Computed properties of IrCu2 (I4/mmm)

IrCu2 was derived from CoCu2 (I4/mmm; itself made from Cu by substitution) by replacing Co by Ir.

How was it computed?
PBE: plane-wave DFT (VASP), gave the structure
MACE-MPA-0: machine-learned potential, relaxed for itself

Computing times, on virtual CPUs of a shared server
Method | k-points | One run
PBE (VASP) | 16×16×16 | 2.1 min on 1 CPU
r2SCAN (VASP) | 16×16×16 | 8.3 min on 2 CPUs
MACE-MPA-0 | n/a | under 1 s on 1 CPU
One run is the wall time to compute the 3-atom cell from scratch, at fixed geometry with those k-points, plus any analysis of its bands, orbitals and charges, which differs between methods.

The density of states is a broadened average over interpolated bands, and can be 20% or more from the value at the Fermi level itself. The Fermi velocity is from interpolated bands, which at times puts it 10 to 20% too low.

Where are the atoms?
The crystal is tetragonal (I4/mmm). Its primitive cell in fractional coordinates:
a, b, c = 2.654, 2.654, 5.844 Å; α, β, γ = 103.12°, 76.88°, 90°
Ir 0 0 0
Cu 0.3296 0.6704 0.3408
Cu 0.6704 0.3296 0.6592

What does the calculation predict?
Property | Method and value
Formation energy (eV/atom) | PBE gives 0.141, MACE-MPA-0 gives 0.149
Volume per atom (Å³) | PBE gives 12.99, MACE-MPA-0 gives 12.95
Bulk modulus (GPa) | MACE-MPA-0 gives 173
Density of states at E_F (states/eV per atom) | PBE gives 0.90
Highest phonon at Γ (cm⁻¹) | PBE gives 226, MACE-MPA-0 gives 207
Mean Fermi velocity (10⁵ m/s) | PBE gives 3.7

It has no band gap in PBE, and the states at the Fermi level are mainly Ir d and Cu d.

What is known of its stability?
At 0 K, PBE finds no imaginary vibration at the zone centre. In PBE it is unstable against its elements.